Relaxed structures: Fe13Co2Ni

In Fe13Co2Ni, one Co atom in 4 (site 1 of 2) was replaced by Mn or Pd. All runs used one cell of 32 atoms, in which the atoms and the lattice relaxed.

Fe13Co2Ni (P4/mmm), spin-polarized, relaxed in r2SCAN:
{"group": "P4/mmm", "cell": {"a": 5.698, "c": 5.693}, "sites": [["Co", "1a", 0, 0, 0], ["Co", "1d", 0.5, 0.5, 0.5], ["Fe", "1b", 0, 0, 0.5], ["Fe", "2e", 0, 0.5, 0.5], ["Fe", "2f", 0, 0.5, 0], ["Fe", "8r", 0.25, 0.25, 0.2493], ["Ni", "1c", 0.5, 0.5, 0]]}

Fe13Co2Ni (P4/mmm), spin-polarized, relaxed in PBEsol:
{"group": "P4/mmm", "cell": {"a": 5.608, "c": 5.593}, "sites": [["Co", "1a", 0, 0, 0], ["Co", "1d", 0.5, 0.5, 0.5], ["Fe", "1b", 0, 0, 0.5], ["Fe", "2e", 0, 0.5, 0.5], ["Fe", "2f", 0, 0.5, 0], ["Fe", "8r", 0.2489, 0.2489, 0.2508], ["Ni", "1c", 0.5, 0.5, 0]]}

Mn substituting for Co (site 1 of 2) in Fe13Co2Ni (P4/mmm), 1 in 4, spin-polarized, relaxed in r2SCAN:
{"group": "I4/mmm", "cell": {"a": 8.09, "c": 11.4}, "sites": [["Co", "2b", 0, 0, 0.5], ["Co", "4d", 0, 0.5, 0.25], ["Fe", "4e", 0, 0, 0.2468], ["Fe", "8f", 0.25, 0.25, 0.25], ["Fe", "8h", 0.247, 0.247, 0], ["Fe", "16n", 0, 0.2488, 0.3755], ["Fe", "16n", 0, 0.2554, 0.1273], ["Mn", "2a", 0, 0, 0], ["Ni", "4c", 0, 0.5, 0]]}

Mn substituting for Co (site 1 of 2) in Fe13Co2Ni (P4/mmm), 1 in 4, spin-polarized, relaxed in PBEsol:
{"group": "I4/mmm", "cell": {"a": 7.916, "c": 11.172}, "sites": [["Co", "2b", 0, 0, 0.5], ["Co", "4d", 0, 0.5, 0.25], ["Fe", "4e", 0, 0, 0.2501], ["Fe", "8f", 0.25, 0.25, 0.25], ["Fe", "8h", 0.25, 0.25, 0], ["Fe", "16n", 0, 0.2479, 0.1248], ["Fe", "16n", 0, 0.249, 0.3745], ["Mn", "2a", 0, 0, 0], ["Ni", "4c", 0, 0.5, 0]]}

Pd substituting for Co (site 1 of 2) in Fe13Co2Ni (P4/mmm), 1 in 4, spin-polarized, relaxed in r2SCAN:
{"group": "I4/mmm", "cell": {"a": 8.107, "c": 11.442}, "sites": [["Co", "2b", 0, 0, 0.5], ["Co", "4d", 0, 0.5, 0.25], ["Fe", "4e", 0, 0, 0.25], ["Fe", "8f", 0.25, 0.25, 0.25], ["Fe", "8h", 0.25, 0.25, 0], ["Fe", "16n", 0, 0.2485, 0.3761], ["Fe", "16n", 0, 0.2567, 0.1282], ["Ni", "4c", 0, 0.5, 0], ["Pd", "2a", 0, 0, 0]]}

Pd substituting for Co (site 1 of 2) in Fe13Co2Ni (P4/mmm), 1 in 4, spin-polarized, relaxed in PBEsol:
{"group": "I4/mmm", "cell": {"a": 7.975, "c": 11.264}, "sites": [["Co", "2b", 0, 0, 0.5], ["Co", "4d", 0, 0.5, 0.25], ["Fe", "4e", 0, 0, 0.25], ["Fe", "8f", 0.25, 0.25, 0.25], ["Fe", "8h", 0.2499, 0.2499, 0], ["Fe", "16n", 0, 0.248, 0.3753], ["Fe", "16n", 0, 0.256, 0.1291], ["Ni", "4c", 0, 0.5, 0], ["Pd", "2a", 0, 0, 0]]}
